Relaxed structures: WO3

One point defect at a time was put into WO3: O vacancy; O interstitial; Ar interstitial. The perfect cell has 32 atoms. Its lattice was held, and the atoms relaxed.

A neutral O vacancy in WO3 (Pm-3m), 32-atom cell, spin-polarized, relaxed in r2SCAN (VASP):
{"group": "P4/mmm", "cell": {"a": 7.615, "c": 7.615}, "sites": [["O", "1b", 0, 0, 0.5], ["O", "1c", 0.5, 0.5, 0], ["O", "1d", 0.5, 0.5, 0.5], ["O", "2e", 0, 0.5, 0.5], ["O", "2f", 0, 0.5, 0], ["O", "8s", 0, 0.2446, 0.2381], ["O", "8t", 0.2487, 0.5, 0.2501], ["W", "2g", 0, 0, 0.2632], ["W", "2h", 0.5, 0.5, 0.2501], ["W", "4i", 0, 0.5, 0.2479]]}

A neutral O interstitial in WO3 (Pm-3m), 32-atom cell, spin-polarized, relaxed in r2SCAN (VASP):
{"group": "Pm-3m", "cell": {"a": 7.615}, "sites": [["O", "1a", 0, 0, 0], ["O", "12i", 0, 0.2506, 0.2506], ["O", "12j", 0.2503, 0.2503, 0.5], ["W", "8g", 0.2504, 0.2504, 0.2504]]}

A neutral O interstitial in WO3 (Pm-3m), 32-atom cell, spin-polarized, relaxed in PBEsol (VASP):
{"group": "Pm-3m", "cell": {"a": 7.616}, "sites": [["O", "1a", 0, 0, 0], ["O", "12i", 0, 0.2505, 0.2505], ["O", "12j", 0.2502, 0.2502, 0.5], ["W", "8g", 0.2503, 0.2503, 0.2503]]}

A neutral Ar interstitial in WO3 (Pm-3m), 32-atom cell, relaxed in r2SCAN (VASP):
{"group": "Pm-3m", "cell": {"a": 7.615}, "sites": [["Ar", "1a", 0, 0, 0], ["O", "12i", 0, 0.2547, 0.2547], ["O", "12j", 0.2518, 0.2518, 0.5], ["W", "8g", 0.2511, 0.2511, 0.2511]]}

A neutral Ar interstitial in WO3 (Pm-3m), 32-atom cell, relaxed in PBEsol (VASP):
{"group": "Pm-3m", "cell": {"a": 7.616}, "sites": [["Ar", "1a", 0, 0, 0], ["O", "12i", 0, 0.2545, 0.2545], ["O", "12j", 0.2517, 0.2517, 0.5], ["W", "8g", 0.251, 0.251, 0.251]]}
